Relaxed structures: HfB2

The amount of Pb in HfB2 was varied, by putting it in place of one Hf atom in cells of 24 and 12 atoms. In each cell the atoms and the lattice relaxed.

Pb substituting for Hf in HfB2 (P6/mmm), 12.5% Pb, relaxed in PBEsol (Quantum ESPRESSO):
{"group": "P6/mmm", "cell": {"a": 6.244, "c": 7.202}, "sites": [["B", "4h", "1/3", "2/3", 0.2546], ["B", "12o", 0.1693, 0.3387, 0.263], ["Hf", "1b", 0, 0, 0.5], ["Hf", "3f", 0, 0.5, 0], ["Hf", "3g", 0, 0.5, 0.5], ["Pb", "1a", 0, 0, 0]]}

Pb substituting for Hf in HfB2 (P6/mmm), 25% Pb, relaxed in PBEsol (Quantum ESPRESSO):
{"group": "Fmmm", "cell": {"a": 6.229, "b": 7.45, "c": 10.828}, "sites": [["B", "16j", 0.25, 0.25, 0.086], ["B", "16m", 0, 0.2428, 0.3308], ["Hf", "4b", 0, 0, 0.5], ["Hf", "8d", 0.25, 0, 0.25], ["Pb", "4a", 0, 0, 0]]}

Pb substituting for Hf in HfB2 (P6/mmm), 25% Pb, relaxed in r2SCAN (VASP):
{"group": "Fmmm", "cell": {"a": 6.245, "b": 7.539, "c": 10.856}, "sites": [["B", "16j", 0.25, 0.25, 0.0863], ["B", "16m", 0, 0.243, 0.3307], ["Hf", "4b", 0, 0, 0.5], ["Hf", "8d", 0.25, 0, 0.25], ["Pb", "4a", 0, 0, 0]]}
